Crystal record: Zn2In3 (P-3m1)

This crystal was derived from Pd2In3 (P-3m1) by replacing Pd by Zn.

How was it computed?
r2SCAN: meta-GGA DFT, gave the structure
HSE06: hybrid DFT, relaxed for itself

Computing times, on virtual CPUs of a shared AMD EPYC server
Method | k-points | One run
r2SCAN | 9×9×6 | 35 s on 1 CPU
r2SCAN+SOC | 9×9×6 | 42 s on 1 CPU
HSE06 | 7×7×5 | 26 s on 4 CPUs
One run is the wall time to compute the 5-atom cell from scratch, at fixed geometry with those k-points, plus any analysis of its bands, orbitals and charges, which differs between methods.

The plasma energy is the unscreened one, from the bands' slopes on the Fermi surface, which was sampled on a fine grid of its own, and not on the k-mesh. It is not the plasmon's energy, which is shifted by transitions between bands. Among metals that have been measured, Drude fits to optical data mostly come within 10% of such values for simple and noble metals. They are up to about 40% lower for transition metals and their compounds, and lower still for strongly correlated ones. The mean over directions is a root mean square. The product ρλ of resistivity and mean free path follows from the Fermi surface alone, which was sampled on a fine grid of its own, and not on the k-mesh. It assumes one mean free path λ for all electrons, and gives neither ρ nor λ by itself. The smaller it is, the less resistivity a thin film's or wire's surfaces add. As a guide to real films it is rough: among metals that have been measured, fits to resistivity against thickness match it for some, and are larger for most, at times tenfold. The mean over directions is a harmonic one. HSE06 tends to make a metal's bands too wide and its moments too large, so a GGA is often nearer to measurement.

Where are the atoms?
The crystal is trigonal (P-3m1). Its primitive cell in POSCAR format:
Zn2In3
1.0
4.4685 0 0
-2.2343 3.8699 0
0 0 6.6281
Zn In
2 3
Direct
0.3333 0.6667 0.1988
0.6667 0.3333 0.8012
0 0 0
0.3333 0.6667 0.646
0.6667 0.3333 0.354

What is known of its stability?
At 0 K, PBEsol in a DFT program finds an imaginary vibration in a supercell of 160 atoms, which may only come from too few k-points, though HSE06 finds no imaginary vibration at the zone centre. In r2SCAN it is unstable against its elements.

What does the calculation predict?
Method | Formation energy (eV/atom) | Volume per atom (Å³) | Drude plasma energy (mean over directions), in eV | Resistivity times mean free path, ρλ (mean over directions), in 10⁻¹⁶ Ω m²
r2SCAN | 0.081 | 22.92 | 8.57 | 9.3
HSE06 | 0.089 | 23.36 | n/a | n/a

It has no band gap in r2SCAN. It has none in HSE06 either.